Computed properties of InAlSn4O2 (P-6m2)

This crystal was derived from InAlSn4N2 (P-6m2; itself made from Ti2AlN by substitution) by replacing N by O.

The geometry is from PBEsol (420 eV cutoff) under symmetry constraints. Values from the machine-learned potential SevenNet-0 and r2SCAN follow a separate relaxation.

Computing times, on virtual CPUs of a shared Intel Xeon (Granite Rapids) server
Method | k-points | One run
PBEsol | 14×14×2 | 2.2 min on 1 CPU
r2SCAN | 14×14×2 | 85 s on 1 CPU
SevenNet-0 | n/a | under 1 s on 1 CPU
One run is the wall time to compute the 8-atom cell from scratch, at fixed geometry with those k-points, plus any analysis of its bands, orbitals and charges, which differs between methods.

A machine-learned potential finds that this structure, once disturbed, distorts and gains at least 32 meV per atom. The density of states is a broadened average over interpolated bands, and can be 20% or more from the value at the Fermi level itself.

data_InAlSn4O2
_symmetry_space_group_name_H-M 'P-6m2'
_symmetry_Int_Tables_number 187
_cell_length_a 3.243
_cell_length_b 3.243
_cell_length_c 18.617
_cell_angle_alpha 90
_cell_angle_beta 90
_cell_angle_gamma 120
loop_
_atom_site_label
_atom_site_fract_x
_atom_site_fract_y
_atom_site_fract_z
O1 0.3333 0.6667 0.2251
Al1 0.6667 0.3333 0.5
In1 0 0 0
Sn1 0.6667 0.3333 0.1651
Sn2 0 0 0.3716

Property | Method and value
Formation energy (eV/atom) | PBEsol gives −0.411, SevenNet-0 gives −0.466
Volume per atom (Å³) | PBEsol gives 21.20, SevenNet-0 gives 24.02, r2SCAN gives 22.70
Bulk modulus (GPa) | SevenNet-0 gives 32
Density of states at E_F (states/eV per atom) | PBEsol gives 0.42, r2SCAN gives 0.34

It has no band gap in PBEsol.

At 0 K, SevenNet-0 finds it unstable, with imaginary vibration in a supercell of 32 atoms (down to 80i cm⁻¹).